Relaxed structures: Y5BSe4

One point defect at a time was put into Y5BSe4: B vacancy; Se-on-B antisite; Y vacancy (next to 2 B and 4 Se). The perfect cell has 40 atoms. Its lattice was held, and the atoms relaxed.

A neutral B vacancy in Y5BSe4 (I4/m), 40-atom cell, relaxed in r2SCAN:
{"group": "I4/m", "cell": {"a": 12.791, "c": 11.378}, "sites": [["B", "2a", 0, 0, 0], ["B", "4d", 0, 0.5, 0.25], ["Se", "8h", 0.1041, 0.7008, 0], ["Se", "8h", 0.1061, 0.7014, 0.5], ["Se", "16i", 0.1043, 0.1967, 0.251], ["Y", "4c", 0, 0.5, 0], ["Y", "4e", 0, 0, 0.2273], ["Y", "8h", 0.0897, 0.1864, 0], ["Y", "8h", 0.0951, 0.2005, 0.5], ["Y", "16i", 0.0901, 0.6789, 0.25]]}

A neutral B vacancy in Y5BSe4 (I4/m), 40-atom cell, relaxed in PBEsol:
{"group": "I4/m", "cell": {"a": 12.611, "c": 11.237}, "sites": [["B", "2a", 0, 0, 0], ["B", "4d", 0, 0.5, 0.25], ["Se", "8h", 0.1039, 0.7006, 0], ["Se", "8h", 0.1066, 0.7009, 0.5], ["Se", "16i", 0.1051, 0.1965, 0.251], ["Y", "4c", 0, 0.5, 0], ["Y", "4e", 0, 0, 0.228], ["Y", "8h", 0.0904, 0.1877, 0], ["Y", "8h", 0.0952, 0.2013, 0.5], ["Y", "16i", 0.0904, 0.681, 0.25]]}

A neutral Se-on-B antisite in Y5BSe4 (I4/m), 40-atom cell, relaxed in r2SCAN:
{"group": "I4/m", "cell": {"a": 12.791, "c": 11.378}, "sites": [["B", "2a", 0, 0, 0], ["B", "4d", 0, 0.5, 0.25], ["Se", "2b", 0, 0, 0.5], ["Se", "8h", 0.1009, 0.7014, 0], ["Se", "8h", 0.1073, 0.7004, 0.5], ["Se", "16i", 0.1055, 0.197, 0.251], ["Y", "4c", 0, 0.5, 0], ["Y", "4e", 0, 0, 0.2274], ["Y", "8h", 0.0904, 0.1834, 0], ["Y", "8h", 0.0959, 0.2034, 0.5], ["Y", "16i", 0.0888, 0.6791, 0.2502]]}

A neutral Se-on-B antisite in Y5BSe4 (I4/m), 40-atom cell, relaxed in PBEsol:
{"group": "I4/m", "cell": {"a": 12.611, "c": 11.237}, "sites": [["B", "2a", 0, 0, 0], ["B", "4d", 0, 0.5, 0.25], ["Se", "2b", 0, 0, 0.5], ["Se", "8h", 0.1005, 0.7012, 0], ["Se", "8h", 0.1078, 0.6999, 0.5], ["Se", "16i", 0.1065, 0.1969, 0.2509], ["Y", "4c", 0, 0.5, 0], ["Y", "4e", 0, 0, 0.2292], ["Y", "8h", 0.0912, 0.1844, 0], ["Y", "8h", 0.0959, 0.2034, 0.5], ["Y", "16i", 0.0891, 0.6811, 0.2502]]}

A neutral Y vacancy (next to 2 B and 4 Se) in Y5BSe4 (I4/m), 40-atom cell, relaxed in r2SCAN:
{"group": "I4/m", "cell": {"a": 12.791, "c": 11.378}, "sites": [["B", "4c", 0, 0.5, 0], ["B", "4e", 0, 0, 0.2754], ["Se", "8h", 0.1041, 0.1979, 0], ["Se", "8h", 0.1066, 0.2016, 0.5], ["Se", "16i", 0.1049, 0.6991, 0.2501], ["Y", "2b", 0, 0, 0.5], ["Y", "4d", 0, 0.5, 0.25], ["Y", "8h", 0.0878, 0.6836, 0], ["Y", "8h", 0.0903, 0.6808, 0.5], ["Y", "16i", 0.0883, 0.1768, 0.2495]]}

A neutral Y vacancy (next to 2 B and 4 Se) in Y5BSe4 (I4/m), 40-atom cell, relaxed in PBEsol:
{"group": "I4/m", "cell": {"a": 12.611, "c": 11.237}, "sites": [["B", "4c", 0, 0.5, 0], ["B", "4e", 0, 0, 0.2751], ["Se", "8h", 0.1032, 0.1951, 0], ["Se", "8h", 0.1066, 0.201, 0.5], ["Se", "16i", 0.1063, 0.6985, 0.2503], ["Y", "2b", 0, 0, 0.5], ["Y", "4d", 0, 0.5, 0.25], ["Y", "8h", 0.0889, 0.6853, 0], ["Y", "8h", 0.0919, 0.6825, 0.5], ["Y", "16i", 0.0887, 0.1795, 0.2498]]}
